Relaxed structures: TaSiC2

The Si and Ta atoms of TaSiC2 were arranged in different patterns on the sites that they share. All patterns used one cell of 16 atoms with 8 of these sites, and the atoms and the lattice relaxed.

TaSiC2 (P3m1), P3m1 order with 25% unlike pairs, relaxed in PBEsol (GPAW):
{"group": "P3m1", "cell": {"a": 3.204, "c": 21.851}, "sites": [["C", "1a", 0, 0, 0.0051], ["C", "1a", 0, 0, 0.2577], ["C", "1a", 0, 0, 0.4847], ["C", "1a", 0, 0, 0.7576], ["C", "1b", "1/3", "2/3", 0.1196], ["C", "1b", "1/3", "2/3", 0.62], ["C", "1c", "2/3", "1/3", 0.3712], ["C", "1c", "2/3", "1/3", 0.892], ["Si", "1a", 0, 0, 0.0931], ["Si", "1a", 0, 0, 0.3456], ["Si", "1c", "2/3", "1/3", 0.4602], ["Si", "1c", "2/3", "1/3", 0.978], ["Ta", "1a", 0, 0, 0.5839], ["Ta", "1a", 0, 0, 0.8505], ["Ta", "1b", "1/3", "2/3", 0.2172], ["Ta", "1b", "1/3", "2/3", 0.7157]]}
